Relaxed structures: Mg3Cd2Zn3S8

One point defect at a time was put into Mg3Cd2Zn3S8: Mg vacancy (site 1 of 3); Zn vacancy (site 2 of 3); Mg-on-Cd antisite (site 2 of 2). The perfect cell has 32 atoms. Its lattice was held, and the atoms relaxed.

Mg3Cd2Zn3S8 (Pm), relaxed in r2SCAN+D4:
{"group": "Pm", "cell": {"a": 6.849, "b": 3.951, "c": 12.956, "beta": 90.0}, "sites": [["Cd", "1a", 0.9975, 0, 0.7544], ["Cd", "1b", 0.5023, 0.5, 0.7499], ["Mg", "1a", 0.335, 0, 0.0051], ["Mg", "1a", 0.9989, 0, 0.2512], ["Mg", "1b", 0.5011, 0.5, 0.2539], ["S", "1a", 0.3307, 0, 0.676], ["S", "1a", 0.3339, 0, 0.1923], ["S", "1a", 0.9912, 0, 0.9495], ["S", "1a", 0.9996, 0, 0.4404], ["S", "1b", 0.5004, 0.5, 0.4427], ["S", "1b", 0.5096, 0.5, 0.9451], ["S", "1b", 0.8325, 0.5, 0.1868], ["S", "1b", 0.8357, 0.5, 0.6747], ["Zn", "1a", 0.3323, 0, 0.4963], ["Zn", "1b", 0.8319, 0.5, 0.0062], ["Zn", "1b", 0.8342, 0.5, 0.4956]]}

A neutral Mg vacancy (site 1 of 3) in Mg3Cd2Zn3S8 (Pm), 32-atom cell, spin-polarized, relaxed in r2SCAN:
31
Lattice="0 -7.9327 0 -6.8745 -3.9664 0.0002 0.0004 3.9664 -12.9983" pbc="T T T"
Zn -1.204 -2.025 -12.943
Mg -4.578 0 -12.948
Zn -1.204 2.025 -12.943
Mg -4.669 -3.966 -12.831
S -1.244 -2.246 -10.64
S -1.244 2.246 -10.64
S -4.48 0 -10.517
S -4.754 -3.966 -10.403
Mg -6.721 -7.933 -9.666
Mg -3.481 -5.889 -9.676
Mg -3.481 -2.044 -9.676
S -6.808 -3.966 -7.263
S -6.821 -7.933 -7.238
S -3.386 -5.953 -7.226
S -3.386 -1.98 -7.226
Zn -1.081 -5.975 -6.594
Zn -4.552 -3.966 -6.564
Zn -1.081 -1.958 -6.594
Zn -4.535 -7.933 -6.534
S -4.603 -7.933 -4.198
S -1.11 -5.952 -4.245
S -4.548 -3.966 -4.218
S -1.11 -1.98 -4.245
Cd -3.4 -5.967 -3.244
Cd -6.846 -3.966 -3.233
Cd -0.019 -3.966 -3.172
Cd -3.4 -1.966 -3.244
S -3.43 -5.985 -0.717
S -3.43 -1.948 -0.717
S -0.057 0 -0.718
S -0.146 -3.966 -0.639

A neutral Mg vacancy (site 1 of 3) in Mg3Cd2Zn3S8 (Pm), 32-atom cell, spin-polarized, relaxed in PBEsol:
31
Lattice="0 -7.889 0 -6.8397 -3.9445 0.0006 0.0011 3.9445 -12.9213" pbc="T T T"
Mg -4.554 0 -12.862
Mg -4.585 -3.945 -12.791
Zn -1.169 -1.972 -12.813
Zn -1.169 1.972 -12.813
S -1.157 -1.971 -10.53
S -1.157 1.971 -10.53
S -4.596 -3.945 -10.378
S -4.559 0 -10.443
Mg -0.009 -3.945 -9.691
Mg -3.419 -5.92 -9.635
Mg -3.419 -1.969 -9.635
S -6.83 -7.889 -7.211
S -3.392 -5.918 -7.165
S -6.805 -3.945 -7.238
S -3.392 -1.971 -7.165
Zn -1.088 -5.956 -6.559
Zn -1.088 -1.933 -6.559
Zn -4.553 -7.889 -6.528
Zn -4.577 -3.945 -6.542
S -4.579 -7.889 -4.184
S -1.113 -5.922 -4.211
S -4.567 -3.945 -4.185
S -1.113 -1.967 -4.211
Cd -3.394 -5.922 -3.228
Cd -0.017 -3.945 -3.166
Cd -3.394 -1.967 -3.228
Cd -0.005 0 -3.164
S -3.364 -5.931 -0.729
S -0.099 -3.945 -0.672
S -3.364 -1.958 -0.729
S -0.082 0 -0.669

A neutral Mg vacancy (site 1 of 3) in Mg3Cd2Zn3S8 (Pm), 32-atom cell, spin-polarized, relaxed in r2SCAN+D4:
31
Lattice="0 -7.9012 0 -6.8486 -3.9506 0.0002 0.0004 3.9506 -12.9565" pbc="T T T"
Zn -1.2 -2.014 -12.893
Mg -4.561 0 -12.906
Zn -1.2 2.014 -12.893
Mg -4.659 -3.951 -12.78
S -1.229 -2.22 -10.595
S -1.229 2.22 -10.595
S -4.458 0 -10.484
S -4.762 -3.951 -10.36
Mg -6.693 -7.901 -9.637
Mg -3.468 -5.859 -9.648
Mg -3.468 -2.042 -9.648
S -6.783 -3.951 -7.262
S -6.794 -7.901 -7.215
S -3.373 -5.928 -7.205
S -3.373 -1.973 -7.205
Zn -1.076 -5.954 -6.583
Zn -1.076 -1.947 -6.583
Zn -4.516 -7.901 -6.518
Zn -4.539 -3.951 -6.548
S -4.584 -7.901 -4.188
S -1.104 -5.931 -4.238
S -4.531 -3.951 -4.207
S -1.104 -1.97 -4.238
Cd -3.384 -5.943 -3.23
Cd -6.82 -3.951 -3.216
Cd -0.019 -3.951 -3.163
Cd -3.384 -1.958 -3.23
S -3.418 -5.964 -0.711
S -3.418 -1.937 -0.711
S -0.06 0 -0.711
S -0.148 -3.951 -0.64

A neutral Zn vacancy (site 2 of 3) in Mg3Cd2Zn3S8 (Pm), 32-atom cell, relaxed in r2SCAN (doubtful: the cell, or its vacuum, may be too small for this result):
31
Lattice="0 -7.9327 0 -6.8745 -3.9664 0.0002 0.0004 3.9664 -12.9983" pbc="T T T"
Mg -4.392 -4.192 -12.878
Mg -4.392 0.226 -12.878
Zn -1.616 -1.983 -12.662
S -1.142 1.983 -10.564
S -4.618 -3.998 -10.483
S -1.233 -1.983 -10.457
S -4.618 0.031 -10.483
Mg -3.36 -5.95 -9.708
Mg -0.058 -4.032 -9.72
Mg -3.54 -1.983 -9.66
Mg -0.058 0.065 -9.72
S -3.478 -5.95 -7.25
S -0.009 -3.952 -7.244
S -3.44 -1.983 -7.216
S -0.009 -0.015 -7.244
Zn -1.178 -5.95 -6.659
Zn -4.594 -7.934 -6.552
Zn -4.594 -3.965 -6.552
Zn -1.143 -1.983 -6.515
S -1.257 -5.95 -4.321
S -4.562 -7.981 -4.21
S -4.562 -3.918 -4.21
S -1.136 -1.983 -4.155
Cd -0.017 -4.041 -3.377
Cd -0.017 0.075 -3.377
Cd -3.5 -5.95 -3.255
Cd -3.431 -1.983 -3.07
S -6.673 -10.983 -0.87
S -6.673 -8.849 -0.87
S -3.636 -5.95 -0.703
S -2.983 -1.983 -0.655

A neutral Zn vacancy (site 2 of 3) in Mg3Cd2Zn3S8 (Pm), 32-atom cell, relaxed in PBEsol (doubtful: the cell, or its vacuum, may be too small for this result):
31
Lattice="0 -7.889 0 -6.8397 -3.9445 0.0006 0.0011 3.9445 -12.9213" pbc="T T T"
Mg -4.36 -4.176 -12.813
Mg -4.36 0.231 -12.813
Zn -1.603 -1.972 -12.599
S -1.151 1.972 -10.562
S -4.605 -3.977 -10.422
S -1.227 -1.972 -10.4
S -4.605 0.032 -10.422
Mg -0.072 -4.021 -9.662
Mg -0.072 0.076 -9.662
Mg -3.343 -5.917 -9.646
Mg -3.525 -1.972 -9.601
S -3.46 -5.917 -7.19
S -0.009 -3.932 -7.189
S -3.418 -1.972 -7.157
S -0.009 -0.013 -7.189
Zn -1.172 -5.917 -6.61
Zn -4.57 -7.893 -6.507
Zn -4.57 -3.94 -6.507
Zn -1.135 -1.972 -6.463
S -1.252 -5.917 -4.287
S -4.537 -7.942 -4.177
S -4.537 -3.892 -4.177
S -1.131 -1.972 -4.116
Cd -0.015 -4.021 -3.354
Cd -0.015 0.076 -3.354
Cd -3.486 -5.917 -3.239
Cd -3.415 -1.972 -3.042
S -6.64 -10.927 -0.879
S -6.64 -8.795 -0.879
S -3.611 -5.917 -0.715
S -2.924 -1.972 -0.651

A neutral Zn vacancy (site 2 of 3) in Mg3Cd2Zn3S8 (Pm), 32-atom cell, relaxed in r2SCAN+D4 (doubtful: the cell, or its vacuum, may be too small for this result):
31
Lattice="0 -7.9012 0 -6.8486 -3.9506 0.0002 0.0004 3.9506 -12.9565" pbc="T T T"
Mg -4.374 -4.178 -12.838
Mg -4.374 0.228 -12.838
Zn -1.62 -1.975 -12.617
S -1.131 1.975 -10.556
S -4.597 -3.984 -10.449
S -1.228 -1.975 -10.418
S -4.597 0.033 -10.449
Mg -3.337 -5.926 -9.679
Mg -0.056 -4.018 -9.693
Mg -0.056 0.067 -9.693
Mg -3.527 -1.975 -9.626
S -3.463 -5.926 -7.229
S -0.009 -3.937 -7.225
S -3.426 -1.975 -7.192
S -0.009 -0.014 -7.225
Zn -1.172 -5.926 -6.636
Zn -4.577 -7.902 -6.533
Zn -4.577 -3.95 -6.533
Zn -1.138 -1.975 -6.497
S -1.251 -5.926 -4.305
S -4.55 -7.952 -4.198
S -4.55 -3.9 -4.198
S -1.134 -1.975 -4.145
Cd -0.021 -4.022 -3.352
Cd -0.021 0.071 -3.352
Cd -3.49 -5.926 -3.247
Cd -3.419 -1.975 -3.056
S -6.652 -10.944 -0.858
S -6.652 -8.809 -0.858
S -3.632 -5.926 -0.704
S -2.953 -1.975 -0.65

A neutral Mg-on-Cd antisite (site 2 of 2) in Mg3Cd2Zn3S8 (Pm), 32-atom cell, relaxed in r2SCAN:
32
Lattice="0 -7.9327 0 -6.8745 -3.9664 0.0002 0.0004 3.9664 -12.9983" pbc="T T T"
Mg -4.564 -3.952 -12.948
Zn -1.171 -1.983 -12.935
Mg -4.564 -0.015 -12.948
Zn -1.155 1.983 -12.924
S -1.16 -1.983 -10.578
S -1.15 1.983 -10.571
S -4.579 -3.96 -10.508
S -4.579 -0.006 -10.508
Mg -3.433 -5.95 -9.71
Mg -0.007 -3.965 -9.734
Mg -3.434 -1.983 -9.684
Mg -0.007 -0.001 -9.734
S 0.001 -3.969 -7.262
S 0.001 0.003 -7.262
S -3.435 -5.95 -7.249
S -3.44 -1.983 -7.223
Zn -4.588 -7.926 -6.519
Zn -1.144 -5.95 -6.534
Zn -4.588 -3.973 -6.519
Zn -1.138 -1.983 -6.545
S -4.567 -7.879 -4.174
S -1.192 -5.95 -4.196
S -4.567 -4.02 -4.174
S -1.128 -1.983 -4.219
Mg -3.419 -5.95 -3.283
Cd -3.43 -1.983 -3.257
Cd -0.01 -3.976 -3.204
Cd -0.01 0.01 -3.204
S -3.371 -5.95 -0.808
S -0.061 -3.967 -0.661
S -3.373 -1.983 -0.712
S -0.061 0.001 -0.661

A neutral Mg-on-Cd antisite (site 2 of 2) in Mg3Cd2Zn3S8 (Pm), 32-atom cell, relaxed in PBEsol:
32
Lattice="0 -7.889 0 -6.8397 -3.9445 0.0006 0.0011 3.9445 -12.9213" pbc="T T T"
Mg -4.542 -3.931 -12.881
Zn -1.163 -1.972 -12.867
Mg -4.542 -0.013 -12.881
Zn -1.148 1.972 -12.859
S -1.154 -1.972 -10.529
S -1.145 1.972 -10.523
S -4.556 -3.939 -10.447
S -4.556 -0.005 -10.447
Mg -0.009 -3.943 -9.673
Mg -0.009 -0.002 -9.673
Mg -3.413 -5.917 -9.643
Mg -3.413 -1.972 -9.621
S -3.416 -5.917 -7.185
S 0.001 -3.946 -7.206
S -3.42 -1.972 -7.165
S 0.001 0.002 -7.206
Zn -4.566 -7.885 -6.478
Zn -1.134 -5.917 -6.493
Zn -4.566 -3.949 -6.478
Zn -1.131 -1.972 -6.501
S -1.171 -5.917 -4.17
S -1.121 -1.972 -4.186
S -4.551 -7.845 -4.147
S -4.551 -3.988 -4.147
Mg -3.399 -5.917 -3.267
Cd -0.01 -3.953 -3.184
Cd -3.41 -1.972 -3.241
Cd -0.01 0.009 -3.184
S -3.345 -5.917 -0.804
S -0.07 -3.946 -0.665
S -3.347 -1.972 -0.724
S -0.07 0.001 -0.665

A neutral Mg-on-Cd antisite (site 2 of 2) in Mg3Cd2Zn3S8 (Pm), 32-atom cell, relaxed in r2SCAN+D4:
32
Lattice="0 -7.9012 0 -6.8486 -3.9506 0.0002 0.0004 3.9506 -12.9565" pbc="T T T"
Mg -4.546 -3.935 -12.907
Zn -1.167 -1.975 -12.893
Mg -4.546 -0.015 -12.907
Zn -1.15 1.975 -12.881
S -4.562 -3.944 -10.475
S -1.157 -1.975 -10.543
S -4.562 -0.007 -10.475
S -1.146 1.975 -10.536
Mg -3.42 -5.926 -9.678
Mg -0.007 -3.949 -9.701
Mg -3.421 -1.975 -9.65
Mg -0.007 -0.002 -9.701
S -3.422 -5.926 -7.227
S 0.001 -3.953 -7.239
S -3.427 -1.975 -7.2
S 0.001 0.003 -7.239
Zn -4.571 -7.895 -6.5
Zn -1.139 -5.926 -6.515
Zn -4.571 -3.957 -6.5
Zn -1.134 -1.975 -6.526
S -4.55 -7.847 -4.162
S -1.188 -5.926 -4.185
S -4.55 -4.005 -4.162
S -1.124 -1.975 -4.208
Mg -3.406 -5.926 -3.272
Cd -0.01 -3.961 -3.191
Cd -3.417 -1.975 -3.245
Cd -0.01 0.01 -3.191
S -3.358 -5.926 -0.808
S -0.06 -3.952 -0.657
S -3.361 -1.975 -0.71
S -0.06 0.001 -0.657
